Magnetic moments of Sm2Cr2Fe15 (R-3m)

The starting structure is Materials Project mp-3890.

Method
VASP relaxed the atoms and the lattice in PBE, with PBE PAW potentials (Cr_pv, Fe_pv, Sm_3), a 520 eV cutoff, Gaussian smearing of 0.1 eV and 4×4×4 k-points along the computed cell's own vectors. The spins are collinear and spin–orbit coupling is left out, so no moment has an orbital part. An atom's moment is the part within a sphere round it, so the atoms' moments needn't add up to the cell's. In a test, such moments on V to Ni lay typically 0.2 to 0.4 μB from measured ordered moments.

Computing times, on virtual CPUs of a shared server
Method | k-points | Work | Runs | Total CPU time
PBE (VASP) | 4×4×4 | 1 cell of 19 atoms, relaxed | 2 | 67 min
A total includes any relaxation, mostly from another method's geometry, and further runs for band edges, spin states, other properties or references, whose cells and meshes can differ.

The 4f electrons of Sm are frozen in the core, as in Sm³⁺, so no computed moment includes theirs. By Hund's rules the free ion has 0.71 μB, from spin and orbit together, and a crystal's field can lower that. The PBE formation energy is against the pure elements, each relaxed by the same method, and has no fitted corrections. In a test on known compounds, such values lay typically 0.05 eV per atom from measured enthalpies, and over 0.18 in one case of ten.

Structure
The crystal is trigonal, R-3m (No. 166, hexagonal axes), with a = 8.371 Å, c = 12.449 Å. These and the sites are of the conventional cell, and the computed one has 19 atoms.

Element | Site | Position | Spin moment in PBE, without the 4f electrons of Sm (μB)
Cr | 6c | 0, 0, 0.0867 | −0.85
Fe | 18h | 0.5020, 0.0041, 0.1598 | 1.94
Fe | 9d | 0, 1/2, 1/2 | 1.56
Fe | 18f | 0, 0.2960, 0 | 2.13
Sm | 6c | 0, 0, 0.3430 | −0.24

Results
Property | Method and value
Net spin moment of the 19-atom cell, without the 4f electrons of Sm | PBE gives 26.05 μB
Formation energy | PBE gives 0.042 eV/atom
Volume | PBE gives 13.25 Å³ per atom

In PBE the state given has antiparallel spins that don't cancel, and no gap or one of under 0.1 eV. Its spins started with sizes of 3 μB on Cr and 3 μB on Fe. The crystal was relaxed from a start with parallel spins. No other order was tried, so the true one is left open. The relaxation kept the symmetry of the atoms and their starting spins. Any distortions of under 0.02 Å were then averaged out.

As the formation energy is positive, the crystal is unstable against its elements in this method.

Experiment
The measured lattice constant a is 8.533 Å (quoted by Bessais, 2021), while PBE gives 8.371 Å. The measured lattice constant c is 12.442 Å (quoted by Bessais, 2021), while PBE gives 12.449 Å.